Relaxed structures: TiSiC2

Films of TiSiC2 with (11-20) faces were cut to different thicknesses. Each has the bulk's composition, and bare surfaces. Indices refer to the conventional cell of the ordered crystal (P3m1). The in-plane lattice was held at the bulk's, and all atoms relaxed.

The (11-20) surface of TiSiC2 (P3m1), 4.9 Å film, relaxed in r2SCAN (VASP):
12
Lattice="5.1424 0 0 0 5.6068 0 0 0 16.2408" pbc="T T F"
Ti 2.625 0.911 6.433
C 3.272 4.642 6.397
C 0.673 0.851 6.646
Si 5.001 4.857 6.791
Si 0.019 1.836 8.12
C 3.265 1.834 8.12
C 0.51 3.684 8.12
Ti 2.633 3.764 8.12
Si 5.001 4.857 9.449
C 0.673 0.851 9.595
Ti 2.625 0.911 9.807
C 3.272 4.642 9.844

The (11-20) surface of TiSiC2 (P3m1), 6.5 Å film, relaxed in r2SCAN (VASP):
16
Lattice="5.1424 0 0 0 5.6068 0 0 0 17.8611" pbc="T T F"
Ti 2.625 0.912 6.41
C 3.283 4.66 6.396
C 0.696 0.826 6.718
Si 4.996 4.854 6.863
C 3.262 1.853 8.049
Si 0.003 1.858 8.091
C 0.508 3.701 8.137
Ti 2.626 3.762 8.068
C 0.508 0.897 9.724
Ti 2.626 0.959 9.793
Si 0.003 4.662 9.77
C 3.262 4.656 9.812
Si 4.996 2.051 10.998
C 0.696 3.63 11.143
C 3.283 1.857 11.466
Ti 2.625 3.716 11.451

The (11-20) surface of TiSiC2 (P3m1), 8.1 Å film, relaxed in r2SCAN (VASP):
20
Lattice="5.1424 0 0 0 5.6068 0 0 0 19.4815" pbc="T T F"
Ti 2.626 0.913 6.392
C 3.307 4.663 6.357
C 0.716 0.822 6.753
Si 5.004 4.855 6.871
C 3.263 1.859 8.028
Ti 2.619 3.762 8.024
Si 0.001 1.852 8.137
C 0.507 3.697 8.165
C 0.49 0.937 9.741
Ti 2.637 0.953 9.741
C 3.233 4.653 9.741
Si 5.121 4.676 9.741
Si 0.001 1.852 11.344
C 0.507 3.697 11.317
C 3.263 1.859 11.453
Ti 2.619 3.762 11.457
Si 5.004 4.855 12.611
C 0.716 0.822 12.729
Ti 2.626 0.913 13.089
C 3.307 4.663 13.124

The (11-20) surface of TiSiC2 (P3m1), 9.7 Å film, relaxed in r2SCAN (VASP):
24
Lattice="5.1424 0 0 0 5.6068 0 0 0 21.1019" pbc="T T F"
C 3.322 4.669 6.347
Ti 2.633 0.914 6.385
C 0.736 0.812 6.791
Si 5.012 4.851 6.889
C 3.282 1.87 8.004
Ti 2.619 3.766 8.006
Si 0.009 1.856 8.157
C 0.511 3.698 8.184
Ti 2.624 0.948 9.694
C 3.222 4.657 9.722
C 0.489 0.929 9.773
Si 5.111 4.672 9.776
Si 5.111 1.869 11.326
C 0.489 3.732 11.329
C 3.222 1.853 11.38
Ti 2.624 3.752 11.408
C 0.511 0.894 12.918
Si 0.009 4.659 12.945
Ti 2.619 0.962 13.096
C 3.282 4.673 13.098
Si 5.012 2.048 14.213
C 0.736 3.616 14.311
Ti 2.633 3.717 14.717
C 3.322 1.866 14.754
